ZrP2O6Cl2 (P-3m1)

This crystal was modelled from ZrP2O6F2 (P-3) by replacing F by Cl.

Structure relaxed by r2SCAN+D3(BJ) in the program VASP. Relaxed separately: the hybrid HSE06+D3(BJ) (VASP) and rev-vdW-DF2 (VASP).

Computing times, on virtual CPUs of a shared Intel Xeon server
Method | k-points | One run
r2SCAN+D3(BJ) (VASP) | 5×5×4 | not given
rev-vdW-DF2 (VASP) | 5×5×4 | not given
MS0 (VASP) | 5×5×4 | not given
r2SCAN (GPAW) | 5×5×4 | 9.3 min on 4 CPUs
DD-RSH-CAM (VASP) | 3×3×3 | not given
HSE06+D3(BJ) (VASP) | 3×3×3 | not given
One run is the wall time to compute the 11-atom cell from scratch, at fixed geometry with those k-points, plus any analysis of its bands, orbitals and charges, which differs between methods. One run of DD-RSH-CAM (VASP) leaves out the run for its permittivity. Semilocal runs correct the energies, forces and stresses of HSE06+D3(BJ) (VASP) for a coarse k-mesh, and a single run's time leaves them out.

The formation energy's elemental references include orthorhombic P. HSE06+D3(BJ) (VASP): In tests on layered crystals, this functional made a layer's own lattice about 1% too small, and put the layers about 3% too close. The HSE06+D3(BJ) k-mesh is coarse, which can put its gap about 0.05 eV off.

The crystal is trigonal (P-3m1). Its primitive cell in POSCAR format:
ZrP2O6Cl2
1.0
5.5096 0 0
-2.7548 4.7714 0
0 0 6.61
O Cl P Zr
6 2 2 1
Direct
0.6372 0.8186 0.8265
0.3628 0.1814 0.1735
0.1814 0.3628 0.8265
0.8186 0.6372 0.1735
0.1814 0.8186 0.8265
0.8186 0.1814 0.1735
0.3333 0.6667 0.4597
0.6667 0.3333 0.5403
0.3333 0.6667 0.7609
0.6667 0.3333 0.2391
0 0 0

Property | r2SCAN+D3(BJ) | HSE06+D3(BJ) | rev-vdW-DF2
Band gap (eV) | 4.61 | 5.75 | 4.02
Formation energy (eV/atom) | −2.556 | −2.479 | −2.419
Volume per atom (Å³) | 15.80 | 15.66 | 16.09
Bulk modulus (GPa) | 50 | n/a | 45
Harmonic-mean electron mass (m_e) | n/a | 1.243 | n/a

In r2SCAN+D3(BJ) the gap is indirect; the valence edge is mainly Cl p and O p; the conduction edge is mainly Zr d. The hybrid DD-RSH-CAM in the program VASP disagrees on the band gap, giving 7.54 eV. Local-orbital LDA in the program SIESTA has no result, as it relaxes the parent to another structure.

At 0 K, the machine-learned potential SevenNet-0+D3(BJ) finds no imaginary vibration at the zone centre.